Ti3Ni2Ga (P4/mmm)

This crystal was derived from Sc3Ni2Ga (P4/mmm) by replacing Sc by Ti.

Structure relaxed by r2SCAN in a DFT program. Relaxed separately: the hybrid HSE06.

Computing times, on virtual CPUs of a shared AMD EPYC server
Method | k-points | One run
r2SCAN | 12×12×4 | 40 s on 1 CPU
r2SCAN (second run) | 12×12×4 | 31 s on 1 CPU
HSE06 | 10×10×3 | 45 s on 4 CPUs
HISS | 10×10×3 | 33 s on 4 CPUs
PBEsol+DMFT (w2dynamics) | 16×16×6 | not given
One run is the wall time to compute the 6-atom cell from scratch, at fixed geometry with those k-points, plus any analysis of its bands, orbitals and charges, which differs between methods. DMFT's k-points and times are for primitive cells, which can have fewer atoms, and one run covers its bands and all the iterations of its loop.

The properties listed below are for a state with no moment on Ni. The plasma energy is the unscreened one, from the bands' slopes on the Fermi surface, which was sampled on a fine grid of its own, and not on the k-mesh. It is not the plasmon's energy, which is shifted by transitions between bands. Among metals that have been measured, Drude fits to optical data mostly come within 10% of such values for simple and noble metals. They are up to about 40% lower for transition metals and their compounds, and lower still for strongly correlated ones. The mean over directions is a root mean square. The product ρλ of resistivity and mean free path follows from the Fermi surface alone, which was sampled on a fine grid of its own, and not on the k-mesh. It assumes one mean free path λ for all electrons, and gives neither ρ nor λ by itself. The smaller it is, the less resistivity a thin film's or wire's surfaces add. As a guide to real films it is rough: among metals that have been measured, fits to resistivity against thickness match it for some, and are larger for most, at times tenfold. The mean over directions is a harmonic one, and can be far from the value in any one direction: here the values in the basal plane and along c differ by a factor of up to 1.8. HSE06 tends to make a metal's bands too wide and its moments too large, so a GGA is often nearer to measurement.

Formation energy (eV/atom): r2SCAN gives −0.397, HSE06 gives −0.355
Volume per atom (Å³): r2SCAN gives 14.12, HSE06 gives 14.16
Drude plasma energy (mean over directions), in eV: r2SCAN gives 4.00
Resistivity times mean free path, ρλ (mean over directions), in 10⁻¹⁶ Ω m²: r2SCAN gives 9.7

It has no band gap in r2SCAN, and the states at the Fermi level are mainly Ti d and Ni d. It has none in HSE06 or HISS either. Dynamical mean-field theory (PBEsol+DMFT in w2dynamics; U = 8.5 eV and J = 0.93 eV on Ni d; U = 3.7 eV and J = 0.57 eV on Ti d) describes the paramagnet at 600 K. Such results depend on U and J. The paramagnet is a Fermi liquid. It has a mass enhancement of 1.3 and no large unscreened d moment.

At 0 K, PBEsol in a DFT program finds an imaginary vibration in a supercell of 192 atoms, which may only come from too few k-points, though HSE06 finds no imaginary vibration at the zone centre.

The crystal is tetragonal (P4/mmm). Its primitive cell in fractional coordinates:
a, b, c = 2.883, 2.883, 10.194 Å; α, β, γ = 90°, 90°, 90°
Ti 0 0 0
Ti 0 0 0.3123
Ti 0 0 0.6877
Ni 0.5 0.5 0.1417
Ni 0.5 0.5 0.8583
Ga 0.5 0.5 0.5